Cubic VOsSb from first principles

This crystal was modelled from VFeSb (F-43m) by replacing Fe by Os.

How was it computed?
Structure relaxed by PBEsol in the program VASP. Also run on that structure: the hybrid PBE0 (PySCF) and r2SCAN (GPAW). Relaxed separately: the machine-learned potential PET-OMat-S.

Computing times, on virtual CPUs of a shared Intel Xeon server
Method | k-points | One run
PBEsol (VASP) | 9×9×9 | not given
r2SCAN (GPAW) | 9×9×9 | 1.7 min on 2 CPUs
PBE0 (PySCF) | 5×5×5 | not given
PET-OMat-S | n/a | under 1 s on 1 CPU
One run is the wall time to compute the 3-atom cell from scratch, at fixed geometry with those k-points, plus any analysis of its bands, orbitals and charges, which differs between methods.

The PBE0 k-mesh misses a band edge, which was reached by a step of 0.39 eV along the PBEsol bands. Spin-orbit coupling is left out of the properties listed below, though the crystal holds Os and Sb.

Where are the atoms?
The crystal is cubic (F-43m). Its primitive cell in extended XYZ format, in Å:
3
Lattice="0 3.0085 3.0085 3.0085 0 3.0085 3.0085 3.0085 0" pbc="T T T"
V 0 0 0
Os 4.513 4.513 4.513
Sb 3.009 3.009 3.009

What is known of its stability?
At 0 K, PBEsol finds no imaginary vibration at the zone centre.

What does the calculation predict?
Property | Method and value
Band gap (eV) | PBEsol gives 0.09, PBE0 gives 1.82, r2SCAN gives 0.41
Formation energy (eV/atom) | PBEsol gives −0.060, PET-OMat-S gives −0.067
Volume per atom (Å³) | PBEsol gives 18.15, PET-OMat-S gives 18.78
Bulk modulus (GPa) | PBEsol gives 195, PET-OMat-S gives 142
Shear modulus (GPa) | PBEsol gives 54, PET-OMat-S gives 25
Debye temperature from elasticity (K) | PBEsol gives 283, PET-OMat-S gives 194
Highest TO phonon at Γ (cm⁻¹) | PBEsol gives 212, PET-OMat-S gives 196

G0W0@PBEsol in the program VASP has no result, as it needs a gap in the underlying bands, and they have none.